Relaxed structures: MgZn2Se2Te

In MgZn2Se2Te, every Zn atom was replaced by Cd or Hg. Each began in the structure of MgZn2Se2Te, and the atoms and the lattice relaxed within its symmetry.

MgZn2Se2Te (Cmc21), relaxed in r2SCAN:
{"group": "Cmc2_1", "cell": {"a": 4.18, "b": 21.659, "c": 6.857}, "sites": [["Mg", "4a", 0, 0.0563, 0.0095], ["Se", "4a", 0, 0.0567, 0.3891], ["Se", "4a", 0, 0.3901, 0.3697], ["Te", "4a", 0, 0.2797, 0.8648], ["Zn", "4a", 0, 0.2825, 0.4821], ["Zn", "4a", 0, 0.3925, 0.0098]]}

MgZn2Se2Te (Cmc21), relaxed in PBEsol:
{"group": "Cmc2_1", "cell": {"a": 4.157, "b": 21.545, "c": 6.822}, "sites": [["Mg", "4a", 0, 0.0565, 0.0101], ["Se", "4a", 0, 0.0571, 0.3907], ["Se", "4a", 0, 0.3896, 0.3687], ["Te", "4a", 0, 0.2797, 0.8642], ["Zn", "4a", 0, 0.2823, 0.4818], ["Zn", "4a", 0, 0.3922, 0.0095]]}

MgCd2Se2Te (Cmc21), relaxed in r2SCAN:
{"group": "Cmc2_1", "cell": {"a": 4.399, "b": 22.837, "c": 7.156}, "sites": [["Cd", "4a", 0, 0.2859, 0.4824], ["Cd", "4a", 0, 0.3981, 0.0093], ["Mg", "4a", 0, 0.054, 0.0054], ["Se", "4a", 0, 0.0508, 0.3702], ["Se", "4a", 0, 0.398, 0.3832], ["Te", "4a", 0, 0.2818, 0.8746]]}

MgCd2Se2Te (Cmc21), relaxed in PBEsol:
{"group": "Cmc2_1", "cell": {"a": 4.376, "b": 22.613, "c": 7.114}, "sites": [["Cd", "4a", 0, 0.2856, 0.4821], ["Cd", "4a", 0, 0.3975, 0.0094], ["Mg", "4a", 0, 0.0543, 0.0063], ["Se", "4a", 0, 0.0516, 0.3724], ["Se", "4a", 0, 0.3975, 0.3817], ["Te", "4a", 0, 0.2814, 0.8732]]}

MgHg2Se2Te (Cmc21), relaxed in PBEsol:
{"group": "Cmc2_1", "cell": {"a": 4.405, "b": 22.573, "c": 7.167}, "sites": [["Hg", "4a", 0, 0.2859, 0.485], ["Hg", "4a", 0, 0.3974, 0.0087], ["Mg", "4a", 0, 0.0544, 0.0057], ["Se", "4a", 0, 0.0512, 0.3692], ["Se", "4a", 0, 0.3984, 0.3817], ["Te", "4a", 0, 0.2809, 0.8747]]}

MgCd2Se2Te (Cmc21), held on the lattice of MgZn2Se2Te, relaxed in r2SCAN (doubtful: two programs disagree under PBEsol):
{"group": "Cmc2_1", "cell": {"a": 4.18, "b": 21.659, "c": 6.858}, "sites": [["Cd", "4a", 0, 0.2856, 0.4778], ["Cd", "4a", 0, 0.4012, 0.0136], ["Mg", "4a", 0, 0.0557, 0.0091], ["Se", "4a", 0, 0.0488, 0.3671], ["Se", "4a", 0, 0.3989, 0.3847], ["Te", "4a", 0, 0.2847, 0.8728]]}

MgCd2Se2Te (Cmc21), held on the lattice of MgZn2Se2Te, relaxed in PBEsol (doubtful: two programs disagree under PBEsol):
{"group": "Cmc2_1", "cell": {"a": 4.157, "b": 21.545, "c": 6.822}, "sites": [["Cd", "4a", 0, 0.2857, 0.4759], ["Cd", "4a", 0, 0.4004, 0.0128], ["Mg", "4a", 0, 0.0563, 0.012], ["Se", "4a", 0, 0.0489, 0.371], ["Se", "4a", 0, 0.3988, 0.383], ["Te", "4a", 0, 0.2844, 0.8703]]}
